Relaxed structures: CaCO3

The amount of Al in CaCO3 was varied, by putting it in place of one C atom in cells of 30 and 20 atoms. In each cell the atoms and the lattice relaxed.

CaCO3 (R-3c), relaxed in SCAN (VASP):
{"group": "R-3c", "cell": {"a": 4.999, "c": 16.823}, "sites": [["C", "6a", 0, 0, 0.25], ["Ca", "6b", 0, 0, 0], ["O", "18e", 0, 0.2575, 0.25]]}

Al substituting for C in CaCO3 (R-3c), 16.7% Al, spin-polarized, relaxed in PBEsol (GPAW):
30
Lattice="2.5452 -1.4695 -5.59 -5.0994 2.9442 -5.5955 7.6469 4.4176 0.0028" pbc="T T T"
O -0.677 1.782 -9.787
C -0.03 2.903 -9.787
O 1.261 2.904 -9.743
O 4.474 4.119 -9.716
Ca 2.498 4.404 -8.384
Al -2.552 1.473 -6.992
O 1.249 1.464 -6.963
C 2.541 1.467 -6.989
O 3.186 2.585 -6.989
O -1.703 2.944 -6.992
O 5.944 4.419 -6.994
O 0.643 4.781 -6.971
O 3.396 5.89 -6.983
Ca 5.106 2.899 -5.594
Ca 0.031 2.982 -5.577
Ca 10.144 2.968 -5.579
O 3.871 4.467 -4.262
O -0.648 1.116 -4.24
O 4.425 1.077 -4.235
O 6.994 3.292 -4.191
O 1.933 3.354 -4.194
C 7.639 4.409 -4.191
C 2.58 4.474 -4.194
O 1.286 -0.001 -4.148
Ca 2.563 1.521 -2.811
Ca 5.138 5.858 -2.803
O 0.639 1.816 -1.425
O 3.814 2.95 -1.417
C 5.1 2.95 -1.396
O 5.742 4.063 -1.396

Al substituting for C in CaCO3 (R-3c), 25% Al, spin-polarized, relaxed in PBEsol (GPAW):
{"group": "R32", "cell": {"a": 5.121, "c": 33.465}, "sites": [["Al", "3b", 0, 0, 0.5], ["C", "3a", 0, 0, 0], ["C", "6c", 0, 0, 0.2506], ["Ca", "6c", 0, 0, 0.1216], ["Ca", "6c", 0, 0, 0.3737], ["O", "9d", 0, 0.2526, 0], ["O", "9e", 0, 0.3333, 0.5], ["O", "18f", 0.0235, 0.7599, 0.2508]]}

Al substituting for C in CaCO3 (R-3c), 25% Al, spin-polarized, relaxed in SCAN (VASP):
{"group": "R32", "cell": {"a": 5.123, "c": 33.35}, "sites": [["Al", "3a", 0, 0, 0], ["C", "3b", 0, 0, 0.5], ["C", "6c", 0, 0, 0.2492], ["Ca", "6c", 0, 0, 0.1264], ["Ca", "6c", 0, 0, 0.3787], ["O", "9d", 0, 0.3292, 0], ["O", "9e", 0, 0.2516, 0.5], ["O", "18f", 0.0229, 0.7604, 0.751]]}
